Relaxed structures: In4Ga2P3As3

A uniaxial stress strained In4Ga2P3As3 along [001]. Positive strain is tensile. Indices refer to the conventional cell of the ordered crystal (Cm). On the tetragonal axes of the simpler crystal in which P and As aren't told apart, [001] is of the type <100>. The atoms and the rest of the lattice relaxed, so that the only stress is the imposed one.

In4Ga2P3As3 (Cm), -0.75% uniaxial strain along [001], relaxed in PBEsol (VASP):
{"group": "Cm", "cell": {"a": 18.104, "b": 4.114, "c": 8.202, "beta": 103.09}, "sites": [["As", "2a", 0.0732, 0, 0.2884], ["As", "2a", 0.0745, 0, 0.7854], ["As", "2a", 0.2517, 0.5, 0.1261], ["Ga", "2a", 0.4953, 0.5, 0.4991], ["Ga", "2a", 0.497, 0.5, 0.9971], ["In", "2a", 0.1642, 0.5, 0.3378], ["In", "2a", 0.1649, 0.5, 0.8268], ["In", "2a", 0.3368, 0, 0.6688], ["In", "2a", 0.3415, 0, 0.1703], ["P", "2a", 0.2522, 0.5, 0.6259], ["P", "2a", 0.4238, 0, 0.4645], ["P", "2a", 0.4249, 0, 0.9598]]}

In4Ga2P3As3 (Cm), -1.5% uniaxial strain along [001], relaxed in PBEsol (VASP):
{"group": "Cm", "cell": {"a": 18.162, "b": 4.115, "c": 8.14, "beta": 102.96}, "sites": [["As", "2a", 0.248, 0, 0.8737], ["As", "2a", 0.4253, 0.5, 0.2144], ["As", "2a", 0.4266, 0.5, 0.7115], ["Ga", "2a", 0.0032, 0, 0.0031], ["Ga", "2a", 0.0048, 0, 0.5009], ["In", "2a", 0.1587, 0.5, 0.8298], ["In", "2a", 0.1634, 0.5, 0.3314], ["In", "2a", 0.3353, 0, 0.1733], ["In", "2a", 0.3361, 0, 0.6623], ["P", "2a", 0.0749, 0.5, 0.0402], ["P", "2a", 0.0759, 0.5, 0.5353], ["P", "2a", 0.2477, 0, 0.374]]}

In4Ga2P3As3 (Cm), -2.25% uniaxial strain along [001], relaxed in PBEsol (VASP):
{"group": "Cm", "cell": {"a": 18.219, "b": 4.116, "c": 8.078, "beta": 102.82}, "sites": [["As", "2a", 0.2478, 0, 0.8735], ["As", "2a", 0.4251, 0.5, 0.2143], ["As", "2a", 0.4264, 0.5, 0.7114], ["Ga", "2a", 0.0033, 0, 0.0032], ["Ga", "2a", 0.0049, 0, 0.5009], ["In", "2a", 0.1589, 0.5, 0.8299], ["In", "2a", 0.1637, 0.5, 0.3315], ["In", "2a", 0.3355, 0, 0.1733], ["In", "2a", 0.3363, 0, 0.6625], ["P", "2a", 0.0747, 0.5, 0.0402], ["P", "2a", 0.0757, 0.5, 0.535], ["P", "2a", 0.2475, 0, 0.374]]}

In4Ga2P3As3 (Cm), -2.25% uniaxial strain along [001], other dimensions held, relaxed in PBEsol (VASP):
{"group": "Cm", "cell": {"a": 18.025, "b": 4.114, "c": 8.078, "beta": 102.95}, "sites": [["As", "2a", 0.2478, 0, 0.8736], ["As", "2a", 0.4252, 0.5, 0.2144], ["As", "2a", 0.4266, 0.5, 0.7115], ["Ga", "2a", 0.0033, 0, 0.0032], ["Ga", "2a", 0.005, 0, 0.501], ["In", "2a", 0.1589, 0.5, 0.8299], ["In", "2a", 0.1636, 0.5, 0.3314], ["In", "2a", 0.3356, 0, 0.1734], ["In", "2a", 0.3364, 0, 0.6624], ["P", "2a", 0.0746, 0.5, 0.0402], ["P", "2a", 0.0756, 0.5, 0.535], ["P", "2a", 0.2474, 0, 0.374]]}
